Relaxed structures: MgZn4S5

Films of MgZn4S5 with (100) faces were cut to different thicknesses. Each has the bulk's composition, and bare surfaces. Indices refer to the conventional cell of the ordered crystal (I-4). On the cubic axes of the simpler crystal in which Mg and Zn aren't told apart, (100) is of the type {310}. The in-plane lattice was held at the bulk's, and all atoms relaxed.

The (100) surface of MgZn4S5 (I-4), 4.3 Å film, relaxed in PBEsol (GPAW):
10
Lattice="5.4207 0 0 0 8.5592 0 0 0 16.5283" pbc="T T F"
S 3.806 5.486 6.476
S 1.476 2.385 7.196
Zn 2.811 7.098 7.779
Zn 5.309 6.265 7.864
S 4.451 0 8.264
Mg 2.624 4.28 8.264
Zn 2.811 1.461 8.749
Zn 5.309 2.294 8.664
S 1.476 6.174 9.332
S 3.806 3.074 10.052

The (100) surface of MgZn4S5 (I-4), 8.6 Å film, relaxed in PBEsol (GPAW):
20
Lattice="5.4207 0 0 0 8.5592 0 0 0 20.8087" pbc="T T F"
S 4.126 5.135 6.24
S 1.164 2.516 7.193
Zn 2.739 1.135 7.534
Zn 5.094 6.422 7.625
Mg 2.699 4.338 7.916
S 4.256 8.481 8.458
S 1.38 6.082 9.106
Zn 0.18 1.793 9.16
S 4.1 3.4 9.894
Zn 2.722 7.721 10.101
Zn 0.012 5.117 10.708
S 1.389 0.879 10.915
Zn 2.891 2.487 11.648
S 4.091 6.757 11.702
S 1.545 4.358 12.351
Mg 5.409 8.501 12.893
Zn 2.384 6.417 13.184
Zn 0.028 3.145 13.275
S 3.874 1.763 13.616
S 1.415 7.704 14.569

The (100) surface of MgZn4S5 (I-4), 12.8 Å film, relaxed in PBEsol (GPAW):
30
Lattice="5.4207 0 0 0 8.5592 0 0 0 25.0891" pbc="T T F"
S 4.094 5.165 6.241
S 1.152 2.53 7.175
Zn 2.712 1.128 7.527
Zn 5.111 6.383 7.652
Mg 2.695 4.338 7.926
S 4.253 8.477 8.426
Zn 0.113 1.83 9.122
S 1.358 6.034 9.167
S 4.073 3.445 9.91
Zn 2.727 7.686 10.057
S 1.456 0.921 10.795
Zn 0.016 5.096 10.826
Zn 2.767 2.647 11.647
S 4.05 6.756 11.704
Mg 0.025 0 12.545
S 1.361 4.28 12.545
S 4.05 1.804 13.385
Zn 2.767 5.912 13.442
Zn 0.016 3.464 14.263
S 1.456 7.638 14.294
Zn 2.727 0.874 15.032
S 4.073 5.115 15.179
S 1.358 2.525 15.923
Zn 0.113 6.729 15.967
S 4.253 0.082 16.663
Mg 2.695 4.221 17.163
Zn 5.111 2.177 17.437
Zn 2.712 7.431 17.562
S 1.152 6.029 17.914
S 4.094 3.394 18.848

The (100) surface of MgZn4S5 (I-4), 17.1 Å film, relaxed in PBEsol (GPAW):
40
Lattice="5.4207 0 0 0 8.5592 0 0 0 29.3696" pbc="T T F"
S 4.083 5.156 6.249
S 1.145 2.536 7.17
Zn 2.708 1.135 7.513
Zn 5.104 6.379 7.651
Mg 2.687 4.336 7.94
S 4.248 8.481 8.411
Zn 0.11 1.832 9.115
S 1.346 6.034 9.17
S 4.069 3.436 9.922
Zn 2.721 7.692 10.04
S 1.452 0.924 10.787
Zn 0.004 5.093 10.832
Zn 2.775 2.629 11.665
S 4.038 6.767 11.691
Mg 0.02 0.009 12.536
S 1.363 4.269 12.539
S 4.03 1.776 13.425
Zn 2.717 5.95 13.413
Zn 0.023 3.423 14.245
S 1.433 7.675 14.3
Zn 2.733 0.857 15.125
S 4.143 5.164 15.069
S 1.32 2.504 15.945
Zn 0.006 6.888 15.956
S 4.074 0.011 16.83
Mg 2.73 4.271 16.834
Zn 0.065 1.65 17.704
S 1.328 6.072 17.679
Zn 2.714 7.745 18.538
S 4.163 3.356 18.583
Zn 0.011 5.147 19.33
S 1.358 0.844 19.448
S 4.057 6.805 20.199
Zn 2.82 2.447 20.254
S 1.538 4.358 20.959
Mg 5.398 8.503 21.43
Zn 2.394 6.46 21.718
Zn 5.418 3.145 21.857
S 3.856 1.743 22.2
S 1.372 7.683 23.121
